Relaxed structures: Ni3Ag3Sn2

Biaxial strain was applied to Ni3Ag3Sn2 in the (001) plane. Positive strain is tensile. Indices refer to the conventional cell of the ordered crystal (Amm2). The atoms and the rest of the lattice relaxed, so that the only stress is the imposed one.

Ni3Ag3Sn2 (Amm2), -1% biaxial strain in the (001) plane, relaxed in PBEsol (VASP):
{"group": "Amm2", "cell": {"a": 4.396, "b": 5.564, "c": 9.957}, "sites": [["Ag", "2a", 0, 0, 0.8447], ["Ag", "4e", 0.5, 0.2495, 0.9257], ["Ni", "2b", 0.5, 0, 0.1604], ["Ni", "4d", 0, 0.2451, 0.5876], ["Sn", "2a", 0, 0, 0.3056], ["Sn", "2b", 0.5, 0, 0.6628]]}

Ni3Ag3Sn2 (Amm2), -2% biaxial strain in the (001) plane, relaxed in PBEsol (VASP):
{"group": "Amm2", "cell": {"a": 4.351, "b": 5.508, "c": 10.134}, "sites": [["Ag", "2a", 0, 0, 0.8428], ["Ag", "4e", 0.5, 0.25, 0.4277], ["Ni", "2b", 0.5, 0, 0.1595], ["Ni", "4d", 0, 0.2496, 0.5877], ["Sn", "2a", 0, 0, 0.3041], ["Sn", "2b", 0.5, 0, 0.6628]]}

Ni3Ag3Sn2 (Amm2), -3% biaxial strain in the (001) plane, relaxed in PBEsol (VASP):
{"group": "Amm2", "cell": {"a": 4.307, "b": 5.452, "c": 10.344}, "sites": [["Ag", "2a", 0, 0, 0.8417], ["Ag", "4e", 0.5, 0.2494, 0.4299], ["Ni", "2b", 0.5, 0, 0.1578], ["Ni", "4d", 0, 0.247, 0.088], ["Sn", "2a", 0, 0, 0.3018], ["Sn", "2b", 0.5, 0, 0.6629]]}

Ni3Ag3Sn2 (Amm2), -3% biaxial strain in the (001) plane, other dimensions held, relaxed in PBEsol (VASP):
{"group": "Amm2", "cell": {"a": 4.307, "b": 5.452, "c": 9.802}, "sites": [["Ag", "2a", 0, 0, 0.842], ["Ag", "4e", 0.5, 0.2496, 0.926], ["Ni", "2b", 0.5, 0, 0.1617], ["Ni", "4d", 0, 0.2477, 0.5864], ["Sn", "2a", 0, 0, 0.3081], ["Sn", "2b", 0.5, 0, 0.6634]]}
